Relaxed structures: MgV2O6

The amount of N in MgV2O6 was varied, by putting it in place of one O atom (3-fold site) in cells of 27, 18 and 9 atoms. In each cell the atoms and the lattice relaxed.

N substituting for O (3-fold site) in MgV2O6 (C2/m), 5.56% N, spin-polarized, relaxed in PBEsol (VASP):
27
Lattice="0.927 0 -6.9827 4.9997 -5.1885 0.0485 -4.9997 -5.1885 -0.0485" pbc="T T T"
O -1.34 -6.915 -6.269
O -1.34 -3.462 -6.269
O 3.654 -5.189 -6.2
V -1.646 -5.189 -5.678
V 3.368 -6.922 -5.618
V 3.368 -3.455 -5.618
O -3.146 -5.189 -5.025
O 1.885 -6.916 -4.931
O 1.885 -3.461 -4.931
O -0.479 -8.643 -4.433
O -0.526 -5.189 -4.428
O -0.479 -1.734 -4.433
Mg -4.503 -5.189 -3.559
Mg 0.438 -6.955 -3.509
Mg 0.438 -3.422 -3.509
N 1.431 -5.189 -2.569
O 1.421 -8.66 -2.539
O 1.421 -1.717 -2.539
O 3.991 -5.189 -2.119
O -0.946 -6.911 -2.028
O -0.946 -3.466 -2.028
V -2.435 -6.918 -1.348
V 2.587 -5.189 -1.278
V -2.435 -3.459 -1.348
O 2.286 -6.928 -0.68
O -2.725 -5.189 -0.749
O 2.286 -3.449 -0.68

N substituting for O (3-fold site) in MgV2O6 (C2/m), 8.33% N, spin-polarized, relaxed in PBEsol (VASP):
18
Lattice="-5.0281 1.7324 -0.0681 -0.0034 6.9196 -0.0007 0.9079 -3.4595 -6.996" pbc="T T T"
O -1.337 0.003 -6.291
O -1.391 3.46 -6.27
V -1.661 -1.72 -5.684
V -1.636 1.723 -5.691
O -3.111 1.698 -4.986
O -3.147 5.225 -4.988
O -0.508 -1.726 -4.465
O -0.464 1.73 -4.469
Mg 0.458 0.036 -3.54
Mg 0.425 3.428 -3.514
O -3.638 3.455 -2.582
N -3.62 6.923 -2.616
O -1.045 -0.004 -2.184
O -0.998 3.465 -2.071
V -2.474 3.461 -1.361
V -2.45 6.922 -1.335
O -2.745 1.741 -0.735
O -2.742 5.181 -0.733

N substituting for O (3-fold site) in MgV2O6 (C2/m), 16.7% N, spin-polarized, relaxed in PBEsol (VASP):
9
Lattice="0 -3.4454 0 -5.0495 -1.7227 -0.11 0.8476 0 -7.0844" pbc="T T T"
O -1.373 -3.445 -6.369
V -1.677 -1.723 -5.773
O -3.15 -1.723 -5.059
O -0.505 -1.723 -4.556
Mg 0.397 -3.445 -3.606
N -3.675 -3.445 -2.639
O -1.104 -3.445 -2.23
V -2.496 -3.445 -1.36
O -2.8 -1.723 -0.726
